RbNaPb2Bi2 (P3m1)

This crystal was modelled from RbKPb2As2 (P3m1) by replacing As by Sb, then replacing K by Na, then replacing Sb by Bi.

How was it computed?
Structure relaxed by HSE06 in our DFT code. Also run on that structure: PBEsol+SOC (VASP). Relaxed separately: r2SCAN (our DFT code) and r2SCAN+SOC (our DFT code).

Computing times, on virtual CPUs of a shared AMD EPYC server
Method | k-points | One run
HSE06 (our DFT code) | 7×7×2 | 74 s on 2 CPUs
r2SCAN (our DFT code) | 7×7×2 | 67 s on 1 CPU
PBEsol+SOC (VASP) | 7×7×2 | not given
r2SCAN+SOC (our DFT code) | 7×7×2 | 41 s on 2 CPUs
sX-LDA (VASP) | 4×4×1 | not given
One run is the wall time to compute the 6-atom cell from scratch, at fixed geometry with those k-points, plus any analysis of its bands, orbitals and charges, which differs between methods.

What does the calculation predict?
Method | Band gap (eV) | Formation energy (eV/atom) | Volume per atom (Å³)
HSE06 | 0.15 | −0.247 | 38.54
r2SCAN | 0.12 | −0.315 | 38.35
r2SCAN+SOC | 0.00 | −0.319 | 38.64
PBEsol+SOC | 0.00 | n/a | n/a

mBEEF in the program VASP has no result, as its relaxation didn't settle in 14 steps.

What is known of its stability?
At 0 K, PBEsol in our DFT code finds no imaginary vibration at the zone centre.

Where are the atoms?
data_RbNaPb2Bi2
_symmetry_space_group_name_H-M 'P3m1'
_symmetry_Int_Tables_number 156
_cell_length_a 4.673
_cell_length_b 4.673
_cell_length_c 12.229
_cell_angle_alpha 90
_cell_angle_beta 90
_cell_angle_gamma 120
loop_
_atom_site_label
_atom_site_fract_x
_atom_site_fract_y
_atom_site_fract_z
Na1 0.3333 0.6667 0.4859
Bi1 0 0 0.6398
Bi2 0.3333 0.6667 0.196
Rb1 0 0 0.9927
Pb1 0.6667 0.3333 0.7623
Pb2 0.6667 0.3333 0.3171